Relaxed structures: C10H12N2

Hydrostatic pressure was applied to C10H12N2. The atoms and the lattice relaxed at each pressure.

C10H12N2 (Cc), relaxed in r2SCAN+D3(BJ) (our DFT code):
{"group": "Cc", "cell": {"a": 4.953, "b": 16.54, "c": 10.02, "beta": 95.82}, "sites": [["C", "4a", 0.0271, 0.0804, 0.9699], ["C", "4a", 0.0403, 0.4149, 0.8914], ["C", "4a", 0.06, 0.4204, 0.0458], ["C", "4a", 0.0912, 0.2214, 0.4674], ["C", "4a", 0.099, 0.125, 0.0864], ["C", "4a", 0.1366, 0.1024, 0.8519], ["C", "4a", 0.2788, 0.1892, 0.0854], ["C", "4a", 0.3157, 0.1668, 0.8518], ["C", "4a", 0.338, 0.4877, 0.4733], ["C", "4a", 0.3912, 0.2109, 0.9683], ["H", "4a", 0.0109, 0.1088, 0.1772], ["H", "4a", 0.0411, 0.1806, 0.383], ["H", "4a", 0.0701, 0.3537, 0.8551], ["H", "4a", 0.0815, 0.069, 0.7599], ["H", "4a", 0.0984, 0.186, 0.5593], ["H", "4a", 0.1453, 0.3651, 0.0933], ["H", "4a", 0.2657, 0.4886, 0.7641], ["H", "4a", 0.2948, 0.2452, 0.4592], ["H", "4a", 0.3338, 0.2232, 0.1767], ["H", "4a", 0.3452, 0.063, 0.3445], ["H", "4a", 0.3626, 0.0696, 0.5826], ["H", "4a", 0.401, 0.1832, 0.7601], ["N", "4a", 0.2403, 0.4888, 0.0824], ["N", "4a", 0.26, 0.4684, 0.8611]]}

C10H12N2 (Cc), relaxed in rVV10 (our DFT code):
{"group": "Cc", "cell": {"a": 4.956, "b": 16.668, "c": 10.042, "beta": 96.08}, "sites": [["C", "4a", 0.0273, 0.0798, 0.97], ["C", "4a", 0.039, 0.4137, 0.8912], ["C", "4a", 0.0575, 0.4199, 0.0462], ["C", "4a", 0.0926, 0.2217, 0.4673], ["C", "4a", 0.0992, 0.1248, 0.0867], ["C", "4a", 0.1377, 0.1015, 0.8517], ["C", "4a", 0.2795, 0.189, 0.0855], ["C", "4a", 0.317, 0.1661, 0.8514], ["C", "4a", 0.3379, 0.4883, 0.4735], ["C", "4a", 0.3925, 0.2105, 0.9682], ["H", "4a", 0.0114, 0.109, 0.1781], ["H", "4a", 0.0394, 0.1804, 0.3833], ["H", "4a", 0.0691, 0.3524, 0.8555], ["H", "4a", 0.0827, 0.068, 0.7593], ["H", "4a", 0.1022, 0.1869, 0.5603], ["H", "4a", 0.1438, 0.3649, 0.095], ["H", "4a", 0.2645, 0.4875, 0.7631], ["H", "4a", 0.2975, 0.245, 0.4577], ["H", "4a", 0.3347, 0.2232, 0.1772], ["H", "4a", 0.3429, 0.0643, 0.3431], ["H", "4a", 0.3584, 0.0702, 0.5823], ["H", "4a", 0.4025, 0.1821, 0.7593], ["N", "4a", 0.2383, 0.4886, 0.083], ["N", "4a", 0.2609, 0.467, 0.861]]}

C10H12N2 (Cc), relaxed in SCAN+rVV10 (VASP):
{"group": "Cc", "cell": {"a": 4.947, "b": 16.323, "c": 9.932, "beta": 95.51}, "sites": [["C", "4a", 0.0286, 0.0815, 0.9697], ["C", "4a", 0.0413, 0.4147, 0.8873], ["C", "4a", 0.0571, 0.4199, 0.043], ["C", "4a", 0.0907, 0.2173, 0.4722], ["C", "4a", 0.0981, 0.1258, 0.088], ["C", "4a", 0.14, 0.1046, 0.8513], ["C", "4a", 0.2777, 0.1909, 0.0886], ["C", "4a", 0.3186, 0.1701, 0.8527], ["C", "4a", 0.3392, 0.4872, 0.4715], ["C", "4a", 0.3918, 0.2139, 0.9712], ["H", "4a", 0.0076, 0.1088, 0.1791], ["H", "4a", 0.0512, 0.178, 0.3835], ["H", "4a", 0.0753, 0.3528, 0.8505], ["H", "4a", 0.0836, 0.1792, 0.5621], ["H", "4a", 0.0858, 0.0714, 0.7578], ["H", "4a", 0.1359, 0.363, 0.0909], ["H", "4a", 0.2678, 0.4903, 0.7589], ["H", "4a", 0.2977, 0.2411, 0.4724], ["H", "4a", 0.3309, 0.2249, 0.1814], ["H", "4a", 0.3456, 0.0637, 0.3394], ["H", "4a", 0.3587, 0.0684, 0.5792], ["H", "4a", 0.4048, 0.1877, 0.7604], ["N", "4a", 0.2417, 0.4879, 0.0814], ["N", "4a", 0.2588, 0.4701, 0.8574]]}

C10H12N2 (Cc), at 0.5 GPa, relaxed in r2SCAN+D3(BJ) (our DFT code):
{"group": "Cc", "cell": {"a": 4.899, "b": 16.378, "c": 9.942, "beta": 95.46}, "sites": [["C", "4a", 0.0291, 0.0825, 0.9697], ["C", "4a", 0.0391, 0.4154, 0.8905], ["C", "4a", 0.0561, 0.4211, 0.046], ["C", "4a", 0.0927, 0.2163, 0.4685], ["C", "4a", 0.1032, 0.1263, 0.0879], ["C", "4a", 0.1354, 0.1063, 0.8502], ["C", "4a", 0.2831, 0.1915, 0.0874], ["C", "4a", 0.3139, 0.172, 0.8504], ["C", "4a", 0.3393, 0.4865, 0.4729], ["C", "4a", 0.3924, 0.2151, 0.9688], ["H", "4a", 0.0163, 0.1086, 0.1796], ["H", "4a", 0.052, 0.1777, 0.3795], ["H", "4a", 0.0724, 0.3537, 0.8541], ["H", "4a", 0.0776, 0.0735, 0.7571], ["H", "4a", 0.0862, 0.178, 0.5575], ["H", "4a", 0.1364, 0.3647, 0.0942], ["H", "4a", 0.2671, 0.4899, 0.7615], ["H", "4a", 0.3013, 0.24, 0.4684], ["H", "4a", 0.3404, 0.225, 0.1799], ["H", "4a", 0.3417, 0.0631, 0.343], ["H", "4a", 0.3566, 0.0673, 0.5825], ["H", "4a", 0.3959, 0.1903, 0.7575], ["N", "4a", 0.2418, 0.4891, 0.0831], ["N", "4a", 0.2588, 0.4701, 0.8598]]}

C10H12N2 (Cc), at 0.5 GPa, relaxed in rVV10 (our DFT code):
{"group": "Cc", "cell": {"a": 4.852, "b": 16.725, "c": 9.962, "beta": 96.89}, "sites": [["C", "4a", 0.0284, 0.0811, 0.97], ["C", "4a", 0.0358, 0.4139, 0.8906], ["C", "4a", 0.0541, 0.421, 0.0466], ["C", "4a", 0.0948, 0.219, 0.4675], ["C", "4a", 0.0981, 0.1271, 0.0871], ["C", "4a", 0.1413, 0.1022, 0.8513], ["C", "4a", 0.2795, 0.1917, 0.0863], ["C", "4a", 0.321, 0.1673, 0.8512], ["C", "4a", 0.338, 0.4873, 0.4735], ["C", "4a", 0.3946, 0.2127, 0.9685], ["H", "4a", 0.0072, 0.1117, 0.1785], ["H", "4a", 0.0387, 0.1788, 0.3813], ["H", "4a", 0.0672, 0.3527, 0.8557], ["H", "4a", 0.0878, 0.0677, 0.7587], ["H", "4a", 0.101, 0.1834, 0.5603], ["H", "4a", 0.1445, 0.3669, 0.0977], ["H", "4a", 0.2654, 0.4866, 0.7615], ["H", "4a", 0.306, 0.2413, 0.4607], ["H", "4a", 0.3334, 0.2267, 0.1782], ["H", "4a", 0.3351, 0.0645, 0.3403], ["H", "4a", 0.3501, 0.0693, 0.5813], ["H", "4a", 0.4087, 0.183, 0.7588], ["N", "4a", 0.2361, 0.4903, 0.0835], ["N", "4a", 0.2619, 0.467, 0.8608]]}

C10H12N2 (Cc), at 0.5 GPa, relaxed in SCAN+rVV10 (VASP):
{"group": "Cc", "cell": {"a": 4.844, "b": 16.376, "c": 9.877, "beta": 95.5}, "sites": [["C", "4a", 0.0295, 0.083, 0.9703], ["C", "4a", 0.0369, 0.4159, 0.8873], ["C", "4a", 0.0524, 0.4209, 0.0439], ["C", "4a", 0.0958, 0.2153, 0.4711], ["C", "4a", 0.1012, 0.1269, 0.0894], ["C", "4a", 0.1384, 0.107, 0.8506], ["C", "4a", 0.2823, 0.1923, 0.0897], ["C", "4a", 0.3179, 0.1728, 0.8515], ["C", "4a", 0.3388, 0.4861, 0.4722], ["C", "4a", 0.3946, 0.2159, 0.9709], ["H", "4a", 0.011, 0.1091, 0.1812], ["H", "4a", 0.0555, 0.1769, 0.381], ["H", "4a", 0.0723, 0.3543, 0.85], ["H", "4a", 0.0814, 0.0741, 0.7565], ["H", "4a", 0.0868, 0.1768, 0.5607], ["H", "4a", 0.133, 0.3642, 0.0921], ["H", "4a", 0.268, 0.4909, 0.7581], ["H", "4a", 0.3078, 0.2388, 0.4723], ["H", "4a", 0.337, 0.0627, 0.3392], ["H", "4a", 0.338, 0.226, 0.183], ["H", "4a", 0.3497, 0.0676, 0.5801], ["H", "4a", 0.4026, 0.1913, 0.7584], ["N", "4a", 0.2399, 0.4887, 0.0826], ["N", "4a", 0.2581, 0.4713, 0.8576]]}

C10H12N2 (Cc), at 1.5 GPa, relaxed in r2SCAN+D3(BJ) (our DFT code):
{"group": "Cc", "cell": {"a": 4.72, "b": 16.561, "c": 9.802, "beta": 97.0}, "sites": [["C", "4a", 0.0283, 0.0831, 0.9698], ["C", "4a", 0.033, 0.4144, 0.889], ["C", "4a", 0.0514, 0.4213, 0.0465], ["C", "4a", 0.0961, 0.1291, 0.0884], ["C", "4a", 0.0987, 0.2154, 0.4691], ["C", "4a", 0.1427, 0.1046, 0.8501], ["C", "4a", 0.2799, 0.1942, 0.0883], ["C", "4a", 0.3239, 0.1703, 0.8506], ["C", "4a", 0.3371, 0.4861, 0.4729], ["C", "4a", 0.397, 0.2155, 0.9696], ["H", "4a", 0.0012, 0.1131, 0.1796], ["H", "4a", 0.0397, 0.1749, 0.3827], ["H", "4a", 0.0671, 0.3533, 0.8535], ["H", "4a", 0.0891, 0.0697, 0.7569], ["H", "4a", 0.1049, 0.1803, 0.5631], ["H", "4a", 0.1451, 0.3671, 0.0979], ["H", "4a", 0.266, 0.4874, 0.7587], ["H", "4a", 0.3139, 0.2375, 0.4614], ["H", "4a", 0.3275, 0.0643, 0.3384], ["H", "4a", 0.3337, 0.2295, 0.1811], ["H", "4a", 0.3427, 0.0695, 0.581], ["H", "4a", 0.4137, 0.1869, 0.758], ["N", "4a", 0.2343, 0.4911, 0.0837], ["N", "4a", 0.2615, 0.4683, 0.8594]]}

C10H12N2 (Cc), at 1.5 GPa, relaxed in rVV10 (our DFT code):
{"group": "Cc", "cell": {"a": 4.697, "b": 16.793, "c": 9.848, "beta": 97.14}, "sites": [["C", "4a", 0.0285, 0.0821, 0.97], ["C", "4a", 0.0312, 0.4136, 0.8895], ["C", "4a", 0.0496, 0.4206, 0.0472], ["C", "4a", 0.0969, 0.1281, 0.0885], ["C", "4a", 0.1004, 0.2168, 0.4682], ["C", "4a", 0.1435, 0.1035, 0.85], ["C", "4a", 0.2808, 0.1931, 0.088], ["C", "4a", 0.3245, 0.1692, 0.85], ["C", "4a", 0.3372, 0.487, 0.4733], ["C", "4a", 0.3979, 0.2144, 0.9689], ["H", "4a", 0.0028, 0.1123, 0.1804], ["H", "4a", 0.0382, 0.1765, 0.3818], ["H", "4a", 0.0661, 0.3528, 0.8541], ["H", "4a", 0.0898, 0.0688, 0.7566], ["H", "4a", 0.1075, 0.1821, 0.5627], ["H", "4a", 0.1454, 0.3671, 0.0996], ["H", "4a", 0.2641, 0.4865, 0.7588], ["H", "4a", 0.3187, 0.2382, 0.4599], ["H", "4a", 0.323, 0.0656, 0.3385], ["H", "4a", 0.3351, 0.2282, 0.1809], ["H", "4a", 0.3383, 0.0705, 0.5816], ["H", "4a", 0.4143, 0.1857, 0.757], ["N", "4a", 0.233, 0.4903, 0.0844], ["N", "4a", 0.2621, 0.4671, 0.8598]]}

C10H12N2 (Cc), at 1.5 GPa, relaxed in SCAN+rVV10 (VASP):
{"group": "Cc", "cell": {"a": 4.689, "b": 16.539, "c": 9.76, "beta": 97.2}, "sites": [["C", "4a", 0.0287, 0.0827, 0.9701], ["C", "4a", 0.0315, 0.4139, 0.8886], ["C", "4a", 0.0499, 0.4208, 0.0463], ["C", "4a", 0.0958, 0.129, 0.089], ["C", "4a", 0.1005, 0.2154, 0.4695], ["C", "4a", 0.1444, 0.104, 0.8501], ["C", "4a", 0.2799, 0.1944, 0.089], ["C", "4a", 0.3257, 0.17, 0.8507], ["C", "4a", 0.337, 0.4865, 0.4727], ["C", "4a", 0.3984, 0.2155, 0.9701], ["H", "4a", 0.0407, 0.175, 0.3821], ["H", "4a", 0.066, 0.3526, 0.8527], ["H", "4a", 0.0904, 0.0689, 0.7564], ["H", "4a", 0.1058, 0.18, 0.5638], ["H", "4a", 0.144, 0.3664, 0.0984], ["H", "4a", 0.2654, 0.487, 0.757], ["H", "4a", 0.318, 0.2374, 0.4624], ["H", "4a", 0.324, 0.0649, 0.3374], ["H", "4a", 0.3331, 0.2301, 0.1822], ["H", "4a", 0.3396, 0.0699, 0.5807], ["H", "4a", 0.4163, 0.1866, 0.7577], ["H", "4a", 0.4992, 0.3868, 0.6803], ["N", "4a", 0.2338, 0.4906, 0.084], ["N", "4a", 0.2605, 0.4681, 0.8587]]}

C10H12N2 (Cc), at 2 GPa, relaxed in r2SCAN+D3(BJ) (our DFT code) (doubtful):
{"group": "Cc", "cell": {"a": 4.656, "b": 16.604, "c": 9.748, "beta": 97.35}, "sites": [["C", "4a", 0.029, 0.0834, 0.9699], ["C", "4a", 0.0312, 0.4143, 0.8886], ["C", "4a", 0.0497, 0.4215, 0.0469], ["C", "4a", 0.0953, 0.1298, 0.0888], ["C", "4a", 0.1002, 0.2144, 0.4692], ["C", "4a", 0.1442, 0.1048, 0.8497], ["C", "4a", 0.2804, 0.195, 0.089], ["C", "4a", 0.326, 0.1708, 0.8502], ["C", "4a", 0.3372, 0.4859, 0.4729], ["C", "4a", 0.3982, 0.2163, 0.9697], ["H", "4a", 0.0386, 0.1743, 0.3821], ["H", "4a", 0.066, 0.3533, 0.8531], ["H", "4a", 0.091, 0.0696, 0.7563], ["H", "4a", 0.1058, 0.1794, 0.5636], ["H", "4a", 0.1461, 0.3678, 0.0995], ["H", "4a", 0.266, 0.4869, 0.7576], ["H", "4a", 0.319, 0.236, 0.462], ["H", "4a", 0.3225, 0.0647, 0.3372], ["H", "4a", 0.3341, 0.2306, 0.1821], ["H", "4a", 0.3378, 0.0697, 0.5808], ["H", "4a", 0.4168, 0.1874, 0.7574], ["H", "4a", 0.4987, 0.386, 0.6801], ["N", "4a", 0.2331, 0.4915, 0.0841], ["N", "4a", 0.2622, 0.468, 0.8592]]}
